Computed properties of BaCo2GaAs (Cmme)

BaCo2GaAs was modelled from BaCo2Ge2 (I4/mmm) by replacing Ge by Ga, then making a 2 + 2 superlattice of Ga and As (110) planes.

PBEsol: plane-wave DFT (GPAW), gave the structure
PET-OMat-S: machine-learned potential, relaxed for itself
v2-sregTM: meta-GGA DFT (VASP), at the PBEsol geometry

Computing times, on virtual CPUs of a shared AMD EPYC server
Method | k-points | One run
PBEsol (GPAW) | 6×6×3 | 13 min on 8 CPUs
v2-sregTM (VASP) | 6×6×3 | not given
r2SCAN (VASP) | 6×6×3 | not given
PET-OMat-S | n/a | under 1 s on 1 CPU
PBEsol+DMFT (w2dynamics) | 6×6×4 | not given
One run is the wall time to compute the 20-atom cell from scratch, at fixed geometry with those k-points, plus any analysis of its bands, orbitals and charges, which differs between methods. DMFT's k-points and times are for primitive cells, which can have fewer atoms, and one run covers its bands and all the iterations of its loop.

v2-sregTM is a simplified and regularised form of Tao and Mo's meta-GGA. The density of states is a broadened average over interpolated bands, and can be 20% or more from the value at the Fermi level itself. The spins were started parallel, and another order may lie lower. A review of the runs doubts the density of states from PBEsol (GPAW), as the average over energy may be far from the value at the Fermi level itself, and can even change the other way.

{"space_group": "Cmme (No. 67)", "abc_angstrom": [5.662, 12.04, 11.214], "angles": [90, 90, 90], "sites": [["Co", "4b", 0.25, 0, 0.5], ["Co", "4a", 0.25, 0, 0], ["Co", "8l", 0.25, 0, 0.255], ["As", "8m", 0, 0.0966, 0.3745], ["Ga", "8m", 0, 0.6008, 0.1246], ["Ba", "4g", 0, 0.25, 0.6212], ["Ba", "4g", 0, 0.25, 0.1276]]}

At 0 K, PET-OMat-S finds no imaginary vibration in a supercell of 80 atoms.

Property | PBEsol | PET-OMat-S | v2-sregTM
Formation energy (eV/atom) | −0.400 | −0.394 | n/a
Spin moment per atom (μB) | 0.02 | n/a | 0.02
Volume per atom (Å³) | 19.11 | 20.18 | n/a
Bulk modulus (GPa) | n/a | 60 | n/a
Density of states within 0.4 eV of E_F (states/eV per atom) | 0.73 | n/a | 0.67

It has no band gap in PBEsol, and the states at the Fermi level are mainly Co d. Dynamical mean-field theory (PBEsol+DMFT in w2dynamics; U = 7.3 eV and J = 0.88 eV on Co d; a static U of 2 eV on As p) describes the paramagnet at 600 K. Such results depend on U and J, and some true Mott insulators stay metals. The paramagnet is a Fermi liquid. It has a mass enhancement of 1.4 and no large unscreened d moment.